Relaxed structures: CoSe

In CoSe, one Co atom in 18 was replaced by Cu or Sb. All runs used one cell of 36 atoms, in which the atoms and the lattice relaxed.

CoSe (P-3m1), relaxed in PBEsol:
{"group": "P-3m1", "cell": {"a": 3.549, "c": 5.107}, "sites": [["Co", "1a", 0, 0, 0], ["Co", "1b", 0, 0, 0.5], ["Se", "2d", "1/3", "2/3", 0.2498]]}

Cu substituting for Co in CoSe (P-3m1), 1 in 18, spin-polarized, relaxed in PBEsol:
{"group": "R-3m", "cell": {"a": 10.715, "c": 15.294}, "sites": [["Co", "3b", 0, 0, 0.5], ["Co", "6c", 0, 0, 0.1608], ["Co", "6c", 0, 0, 0.3307], ["Co", "18f", 0, 0.3309, 0], ["Co", "18g", 0, 0.3196, 0.5], ["Cu", "3a", 0, 0, 0], ["Se", "18h", 0.1032, 0.5516, 0.7534], ["Se", "18h", 0.1093, 0.2186, 0.4124], ["Se", "18h", 0.1107, 0.5553, 0.4191]]}

Sb substituting for Co in CoSe (P-3m1), 1 in 18, spin-polarized, relaxed in PBEsol:
{"group": "R-3m", "cell": {"a": 10.885, "c": 15.366}, "sites": [["Co", "3b", 0, 0, 0.5], ["Co", "6c", 0, 0, 0.1665], ["Co", "6c", 0, 0, 0.333], ["Co", "18f", 0, 0.3388, 0], ["Co", "18g", 0, 0.3204, 0.5], ["Sb", "3a", 0, 0, 0], ["Se", "18h", 0.0878, 0.5439, 0.7558], ["Se", "18h", 0.1089, 0.2177, 0.413], ["Se", "18h", 0.1109, 0.2218, 0.7521]]}
